Relaxed structures: Pd2In3

In Pd2In3, one Pd atom in 12 was replaced by Ta, Re or Ir. All runs used one cell of 30 atoms, in which the atoms and the lattice relaxed.

Ta substituting for Pd in Pd2In3 (P-3m1), 1 in 12, relaxed in r2SCAN:
{"group": "P31m", "cell": {"a": 7.949, "c": 11.104}, "sites": [["In", "1a", 0, 0, 0.1873], ["In", "1a", 0, 0, 0.6778], ["In", "2b", "1/3", "2/3", 0.1753], ["In", "2b", "1/3", "2/3", 0.6753], ["In", "3c", 0, 0.3313, 0.4998], ["In", "3c", 0, 0.3432, 0.0044], ["In", "3c", 0, 0.6641, 0.3228], ["In", "3c", 0, 0.6692, 0.8201], ["Pd", "1a", 0, 0, 0.4309], ["Pd", "2b", "1/3", "2/3", 0.423], ["Pd", "2b", "1/3", "2/3", 0.9221], ["Pd", "3c", 0, 0.66, 0.5718], ["Pd", "3c", 0, 0.6715, 0.0745], ["Ta", "1a", 0, 0, 0.9326]]}

Ta substituting for Pd in Pd2In3 (P-3m1), 1 in 12, relaxed in PBEsol:
{"group": "P31m", "cell": {"a": 7.902, "c": 11.029}, "sites": [["In", "1a", 0, 0, 0.1882], ["In", "1a", 0, 0, 0.6787], ["In", "2b", "1/3", "2/3", 0.1756], ["In", "2b", "1/3", "2/3", 0.6756], ["In", "3c", 0, 0.3315, 0.5], ["In", "3c", 0, 0.344, 0.0046], ["In", "3c", 0, 0.6638, 0.3221], ["In", "3c", 0, 0.6686, 0.8195], ["Pd", "1a", 0, 0, 0.4319], ["Pd", "2b", "1/3", "2/3", 0.424], ["Pd", "2b", "1/3", "2/3", 0.923], ["Pd", "3c", 0, 0.6609, 0.571], ["Pd", "3c", 0, 0.6736, 0.0731], ["Ta", "1a", 0, 0, 0.9337]]}

Re substituting for Pd in Pd2In3 (P-3m1), 1 in 12, relaxed in r2SCAN:
{"group": "P31m", "cell": {"a": 7.922, "c": 11.053}, "sites": [["In", "1a", 0, 0, 0.3201], ["In", "1a", 0, 0, 0.8225], ["In", "2b", "1/3", "2/3", 0.3219], ["In", "2b", "1/3", "2/3", 0.8233], ["In", "3c", 0, 0.3255, 0.1768], ["In", "3c", 0, 0.3346, 0.6767], ["In", "3c", 0, 0.668, 0.4991], ["In", "3c", 0, 0.6681, 0.0055], ["Pd", "1a", 0, 0, 0.5733], ["Pd", "2b", "1/3", "2/3", 0.0756], ["Pd", "2b", "1/3", "2/3", 0.5743], ["Pd", "3c", 0, 0.3366, 0.426], ["Pd", "3c", 0, 0.3425, 0.924], ["Re", "1a", 0, 0, 0.0696]]}

Re substituting for Pd in Pd2In3 (P-3m1), 1 in 12, relaxed in PBEsol:
{"group": "P31m", "cell": {"a": 7.873, "c": 10.989}, "sites": [["In", "1a", 0, 0, 0.1784], ["In", "1a", 0, 0, 0.6801], ["In", "2b", "1/3", "2/3", 0.1769], ["In", "2b", "1/3", "2/3", 0.6784], ["In", "3c", 0, 0.332, 0.5009], ["In", "3c", 0, 0.3326, 0.9951], ["In", "3c", 0, 0.6655, 0.3228], ["In", "3c", 0, 0.6739, 0.8227], ["Pd", "1a", 0, 0, 0.4276], ["Pd", "2b", "1/3", "2/3", 0.4262], ["Pd", "2b", "1/3", "2/3", 0.9251], ["Pd", "3c", 0, 0.6592, 0.0751], ["Pd", "3c", 0, 0.6635, 0.5733], ["Re", "1a", 0, 0, 0.931]]}

Ir substituting for Pd in Pd2In3 (P-3m1), 1 in 12, relaxed in r2SCAN:
{"group": "P31m", "cell": {"a": 7.874, "c": 11.126}, "sites": [["In", "1a", 0, 0, 0.1746], ["In", "1a", 0, 0, 0.6778], ["In", "2b", "1/3", "2/3", 0.1772], ["In", "2b", "1/3", "2/3", 0.6782], ["In", "3c", 0, 0.3305, 0.9962], ["In", "3c", 0, 0.3328, 0.5003], ["In", "3c", 0, 0.6663, 0.3234], ["In", "3c", 0, 0.6712, 0.8236], ["Ir", "1a", 0, 0, 0.9256], ["Pd", "1a", 0, 0, 0.4234], ["Pd", "2b", "1/3", "2/3", 0.4251], ["Pd", "2b", "1/3", "2/3", 0.9245], ["Pd", "3c", 0, 0.6598, 0.077], ["Pd", "3c", 0, 0.6659, 0.5757]]}

Ir substituting for Pd in Pd2In3 (P-3m1), 1 in 12, relaxed in PBEsol:
{"group": "P31m", "cell": {"a": 7.828, "c": 11.058}, "sites": [["In", "1a", 0, 0, 0.1755], ["In", "1a", 0, 0, 0.678], ["In", "2b", "1/3", "2/3", 0.1775], ["In", "2b", "1/3", "2/3", 0.6784], ["In", "3c", 0, 0.331, 0.9967], ["In", "3c", 0, 0.3328, 0.5002], ["In", "3c", 0, 0.6663, 0.323], ["In", "3c", 0, 0.6708, 0.8232], ["Ir", "1a", 0, 0, 0.9263], ["Pd", "1a", 0, 0, 0.4244], ["Pd", "2b", "1/3", "2/3", 0.4257], ["Pd", "2b", "1/3", "2/3", 0.9252], ["Pd", "3c", 0, 0.6608, 0.0761], ["Pd", "3c", 0, 0.6658, 0.5749]]}
